Crystal record: RbScMgBr6 (P312)

RbScMgBr6 was derived from RbScHgBr6 (P312) by replacing Hg by Mg.

How was it computed?
Structure relaxed by r2SCAN in our DFT code. Also run on that structure: the hybrid HSE06 (VASP). Relaxed separately: PBEsol (our DFT code).

Computing times, on virtual CPUs of a shared Intel Xeon server
Method | k-points | One run
r2SCAN (our DFT code) | 4×4×3 | 1.9 min on 1 CPU
PBEsol (our DFT code) | 4×4×3 | 75 s on 1 CPU
LAK (VASP) | 4×4×3 | not given
TM (VASP) | 4×4×3 | not given
N12-SX (VASP) | 2×2×2 | not given
HSE06 (VASP) | 2×2×2 | not given
HSE06+BSE (VASP) | 4×4×3 | not given
One run is the wall time to compute the 9-atom cell from scratch, at fixed geometry with those k-points, plus any analysis of its bands, orbitals and charges, which differs between methods. The time of a method with +BSE in its name includes its semilocal bands and screening, but not the run whose gap it borrows.

The formation energy's elemental references include the Br2 molecule.

Where are the atoms?
The crystal is trigonal (P312). Its primitive cell in POSCAR format:
RbScMgBr6
1.0
6.8976 0 0
-3.4488 5.9735 0
0 0 7.7028
Sc Br Rb Mg
1 6 1 1
Direct
0.6667 0.3333 0.5
0.3697 0.0022 0.3016
0.9978 0.3675 0.3016
0.6325 0.6303 0.3016
0.9978 0.6303 0.6984
0.6325 0.0022 0.6984
0.3697 0.3675 0.6984
0 0 0
0.3333 0.6667 0.5

Rb has 6 Br at 3.44 Å; Mg has 6 Br at 2.68 Å; Sc has 6 Br at 2.66 Å.

What does the calculation predict?
Property | r2SCAN | HSE06 | PBEsol
Band gap (eV) | 3.74 | 4.75 | 3.32
Formation energy (eV/atom) | −2.026 | n/a | −1.821
Volume per atom (Å³) | 35.26 | n/a | 34.39
Mean static permittivity | 6.3 | n/a | 6.8
Bulk modulus (GPa) | n/a | n/a | 14
Long-wavelength refractive index | 1.70 | n/a | 1.77

In r2SCAN the valence edge is mainly Br p; the conduction edge is mainly Sc d. Local-orbital LDA in the program SIESTA has no result, as it relaxes the crystal to another structure. Excitons were added by the Bethe-Salpeter equation (HSE06+BSE, in VASP), on r2SCAN bands moved rigidly to the gap of HSE06. In tests, such excitons' binding energies lay 10 to 90% above those of published calculations. The ions are held still. In a polar crystal their screening weakens the real binding, at times severalfold if it is well under 1 eV. The equation's k-mesh and limited bands can put its refractive index 5% off, or 10% near the absorption edge. HSE06's gap is often 1 to 3 eV too narrow in a wide-gap crystal, and about 1 eV in a thin film, which puts the excitons too low by as much, and an index up to 15% too high. In HSE06+BSE, the lowest direct exciton's binding energy is 1.71 eV, the lowest bright exciton's energy is 3.17 eV and the mean refractive index at 589 nm is 1.93. The binding energy counts from the smallest direct gap, and that exciton is dark or weak.

What is known of its stability?
At 0 K, r2SCAN finds no imaginary vibration at the zone centre.